Zr2TiN2O (I4/mmm)

The starting structure is that of ZrN (Fm-3m), with 1/3 of the N replaced by O and 1/3 of the Zr replaced by Ti in one ordered arrangement.

How was it computed?
We optimised the atoms and lattice with plane-wave PBEsol in VASP, keeping the symmetry. For comparison we relaxed it with the machine-learned potential SevenNet-l3i5.

Computing times, on virtual CPUs of a shared server
Method | k-points | One run
PBEsol (VASP) | 11×11×11 | 5 min on 1 CPU
r2SCAN (VASP) | 11×11×11 | 3.5 min on 4 CPUs
SevenNet-l3i5 | n/a | under 1 s on 1 CPU
One run is the wall time to compute the 6-atom cell from scratch, at fixed geometry with those k-points, plus any analysis of its bands, orbitals and charges, which differs between methods.

A machine-learned potential finds that this structure, once disturbed, distorts and gains at least 13 meV per atom. The density of states is a broadened average over interpolated bands, and can be 20% or more from the value at the Fermi level itself.

Where are the atoms?
data_Zr2TiN2O
_symmetry_space_group_name_H-M 'I4/mmm'
_symmetry_Int_Tables_number 139
_cell_length_a 3.174
_cell_length_b 3.174
_cell_length_c 13.245
_cell_angle_alpha 90
_cell_angle_beta 90
_cell_angle_gamma 90
loop_
_atom_site_label
_atom_site_fract_x
_atom_site_fract_y
_atom_site_fract_z
N1 0 0 0.1604
O1 0 0 0.5
Ti1 0 0 0
Zr1 0 0 0.3321

What does the calculation predict?
Property | PBEsol | SevenNet-l3i5
Formation energy (eV/atom) | −2.114 | −1.891
Volume per atom (Å³) | 11.12 | 11.48
Bulk modulus (GPa) | n/a | 249
Density of states at E_F (states/eV per atom) | 0.50 | n/a

It has no band gap in PBEsol, and the states at the Fermi level are mainly Ti d and Zr d.

What is known of its stability?
At 0 K, SevenNet-l3i5 finds it unstable, with imaginary vibration in a supercell of 24 atoms (down to 105i cm⁻¹).